Y4CuAg2In (R-3m)

This crystal was modelled from La4AuAg2In (R-3m) by replacing Au by Cu, then replacing La by Y.

Structure relaxed by r2SCAN in the program VASP. Also run on that structure: the hybrid HSE06 (VASP). Relaxed separately: PBEsol (VASP) and the machine-learned potential PET-MAD-S 1.6.

Computing times, on virtual CPUs of a shared Intel Xeon server
Method | k-points | One run
r2SCAN (VASP) | 8×8×8 | not given
r2SCAN (GPAW) | 8×8×8 | 9.3 min on 8 CPUs
PBEsol (VASP) | 8×8×8 | not given
HSE06 (VASP) | 6×6×6 | not given
PET-MAD-S 1.6 | n/a | under 1 s on 1 CPU
One run is the wall time to compute the 8-atom cell from scratch, at fixed geometry with those k-points, plus any analysis of its bands, orbitals and charges, which differs between methods. HSE06 (VASP) takes its exact exchange from every second k-point along each axis.

HSE06 tends to make a metal's bands too wide and its moments too large, so a GGA is often nearer to measurement. The density of states is a broadened average over interpolated bands, and can be 20% or more from the value at the Fermi level itself.

data_Y4CuAg2In
_symmetry_space_group_name_H-M 'R-3m'
_symmetry_Int_Tables_number 166
_cell_length_a 5.134
_cell_length_b 5.134
_cell_length_c 25.021
_cell_angle_alpha 90
_cell_angle_beta 90
_cell_angle_gamma 120
loop_
_atom_site_label
_atom_site_fract_x
_atom_site_fract_y
_atom_site_fract_z
Ag1 0 0 0.2454
In1 0 0 0.5
Y1 0 0 0.1181
Y2 0 0 0.3692
Cu1 0 0 0

Formation energy (eV/atom): r2SCAN gives −0.392, PBEsol gives −0.358, PET-MAD-S 1.6 gives −0.384
Volume per atom (Å³): r2SCAN gives 23.80, PBEsol gives 22.92, PET-MAD-S 1.6 gives 23.79
Bulk modulus (GPa): PET-MAD-S 1.6 gives 63
Density of states at E_F (states/eV per atom): r2SCAN gives 0.68, HSE06 gives 0.47, PBEsol gives 0.78

It has no band gap in r2SCAN. It has none in HSE06 either.

At 0 K, PET-MAD-S 1.6 finds no imaginary vibration in a supercell of 64 atoms.